Relaxed structures: InGaPAs

Biaxial strain was applied to InGaPAs in the (0001) plane. Positive strain is tensile. Indices refer to the conventional cell of the ordered crystal (R3m). The atoms and the rest of the lattice relaxed, so that the only stress is the imposed one.

InGaPAs (R3m), -1.5% biaxial strain in the (0001) plane, relaxed in PBE (VASP):
{"group": "R3m", "cell": {"a": 4.079, "c": 20.427}, "sites": [["As", "3a", 0, 0, 0.3709], ["Ga", "3a", 0, 0, 0.997], ["In", "3a", 0, 0, 0.5015], ["P", "3a", 0, 0, 0.8806]]}

InGaPAs (R3m), -0.75% biaxial strain in the (0001) plane, relaxed in PBE (VASP):
{"group": "R3m", "cell": {"a": 4.11, "c": 20.351}, "sites": [["As", "3a", 0, 0, 0.6293], ["Ga", "3a", 0, 0, 0.0028], ["In", "3a", 0, 0, 0.4981], ["P", "3a", 0, 0, 0.1197]]}

InGaPAs (R3m), +0.75% biaxial strain in the (0001) plane, relaxed in PBE (VASP):
{"group": "R3m", "cell": {"a": 4.172, "c": 20.203}, "sites": [["As", "3a", 0, 0, 0.6298], ["Ga", "3a", 0, 0, 0.0024], ["In", "3a", 0, 0, 0.4975], ["P", "3a", 0, 0, 0.1204]]}

InGaPAs (R3m), +1.5% biaxial strain in the (0001) plane, relaxed in PBE (VASP):
{"group": "R3m", "cell": {"a": 4.203, "c": 20.133}, "sites": [["As", "3a", 0, 0, 0.63], ["Ga", "3a", 0, 0, 0.0022], ["In", "3a", 0, 0, 0.4971], ["P", "3a", 0, 0, 0.1207]]}

InGaPAs (R3m), +1.5% biaxial strain in the (0001) plane, other dimensions held, relaxed in PBE (VASP):
{"group": "R3m", "cell": {"a": 4.203, "c": 20.277}, "sites": [["As", "3a", 0, 0, 0.6298], ["Ga", "3a", 0, 0, 0.0024], ["In", "3a", 0, 0, 0.4973], ["P", "3a", 0, 0, 0.1205]]}
